Relaxed structures: La2CoTiO6

In La2CoTiO6, every La atom was replaced by Y, Pr, Gd or Lu. Each began in the structure of La2CoTiO6, and the atoms and the lattice relaxed within its symmetry.

Y2CoTiO6 (Fm-3m), held on the lattice of La2CoTiO6, spin-polarized, relaxed in PBEsol:
{"group": "Fm-3m", "cell": {"a": 7.69}, "sites": [["Co", "4b", 0, 0, 0.5], ["O", "24e", 0, 0, 0.2507], ["Ti", "4a", 0, 0, 0], ["Y", "8c", 0.25, 0.25, 0.25]]}
